Relaxed structures: NbTiS4

One point defect at a time was put into NbTiS4: S vacancy (next to 3 Ti); Ti vacancy; Nb-on-Ti antisite. The perfect cell has 24 atoms. Its lattice was held, and the atoms relaxed.

A neutral S vacancy (next to 3 Ti) in NbTiS4 (P-6m2), 24-atom cell, relaxed in r2SCAN+D3(BJ) (doubtful: the cells may differ in a second way, such as a distortion that only some of them made, so their differences needn't come from the stated change):
{"group": "P3m1", "cell": {"a": 6.663, "c": 12.088}, "sites": [["Nb", "1a", 0, 0, 0.0034], ["Nb", "3d", 0.5051, 0.0103, 0.0035], ["S", "1a", 0, 0, 0.544], ["S", "1b", "1/3", "2/3", 0.1286], ["S", "1b", "1/3", "2/3", 0.8785], ["S", "3d", 0.0041, 0.5021, 0.632], ["S", "3d", 0.0043, 0.5022, 0.376], ["S", "3d", 0.3306, 0.1653, 0.1329], ["S", "3d", 0.3307, 0.1654, 0.8741], ["Ti", "1b", "1/3", "2/3", 0.5024], ["Ti", "3d", 0.3846, 0.1923, 0.5051]]}

A neutral S vacancy (next to 3 Ti) in NbTiS4 (P-6m2), 24-atom cell, relaxed in PBE+D3(BJ):
{"group": "P3m1", "cell": {"a": 6.613, "c": 11.738}, "sites": [["Nb", "1a", 0, 0, 0.0021], ["Nb", "3d", 0.5031, 0.0062, 0.0025], ["S", "1a", 0, 0, 0.564], ["S", "1b", "1/3", "2/3", 0.1332], ["S", "1b", "1/3", "2/3", 0.8719], ["S", "3d", 0.0032, 0.5016, 0.3712], ["S", "3d", 0.004, 0.502, 0.6352], ["S", "3d", 0.3314, 0.1657, 0.1363], ["S", "3d", 0.3319, 0.1659, 0.8685], ["Ti", "1b", "1/3", "2/3", 0.5011], ["Ti", "3d", 0.3798, 0.1899, 0.5049]]}

A neutral Ti vacancy in NbTiS4 (P-6m2), 24-atom cell, relaxed in r2SCAN+D3(BJ) (doubtful: the cells may differ in a second way, such as a distortion that only some of them made, so their differences needn't come from the stated change):
{"group": "P-6m2", "cell": {"a": 6.663, "c": 12.088}, "sites": [["Nb", "1e", "2/3", "1/3", 0], ["Nb", "3j", 0.1618, 0.3236, 0], ["S", "2g", 0, 0, 0.133], ["S", "2i", "2/3", "1/3", 0.3674], ["S", "6n", 0.0028, 0.5014, 0.1273], ["S", "6n", 0.1533, 0.3065, 0.4113], ["Ti", "3k", 0.5143, 0.0286, 0.5]]}

A neutral Ti vacancy in NbTiS4 (P-6m2), 24-atom cell, relaxed in PBE+D3(BJ):
{"group": "P-6m2", "cell": {"a": 6.613, "c": 11.738}, "sites": [["Nb", "1e", "2/3", "1/3", 0], ["Nb", "3j", 0.1663, 0.3326, 0], ["S", "2g", 0, 0, 0.1346], ["S", "2i", "2/3", "1/3", 0.3631], ["S", "6n", 0.0013, 0.5006, 0.1331], ["S", "6n", 0.1519, 0.3039, 0.4071], ["Ti", "3k", 0.5135, 0.027, 0.5]]}

A neutral Nb-on-Ti antisite in NbTiS4 (P-6m2), 24-atom cell, relaxed in r2SCAN+D3(BJ) (doubtful: the cells may differ in a second way, such as a distortion that only some of them made, so their differences needn't come from the stated change):
{"group": "P-6m2", "cell": {"a": 6.663, "c": 12.088}, "sites": [["Nb", "1b", 0, 0, 0.5], ["Nb", "1e", "2/3", "1/3", 0], ["Nb", "3j", 0.1614, 0.3229, 0], ["S", "2g", 0, 0, 0.1318], ["S", "2i", "2/3", "1/3", 0.3762], ["S", "6n", 0.0021, 0.5011, 0.127], ["S", "6n", 0.1674, 0.3348, 0.3748], ["Ti", "3k", 0.5005, 0.0009, 0.5]]}

A neutral Nb-on-Ti antisite in NbTiS4 (P-6m2), 24-atom cell, relaxed in PBE+D3(BJ):
{"group": "P-6m2", "cell": {"a": 6.613, "c": 11.738}, "sites": [["Nb", "1b", 0, 0, 0.5], ["Nb", "1e", "2/3", "1/3", 0], ["Nb", "3j", 0.1664, 0.3328, 0], ["S", "2g", 0, 0, 0.1331], ["S", "2i", "2/3", "1/3", 0.372], ["S", "6n", 0, 0.5, 0.133], ["S", "6n", 0.1677, 0.3353, 0.3703], ["Ti", "3k", 0.5004, 0.0008, 0.5]]}
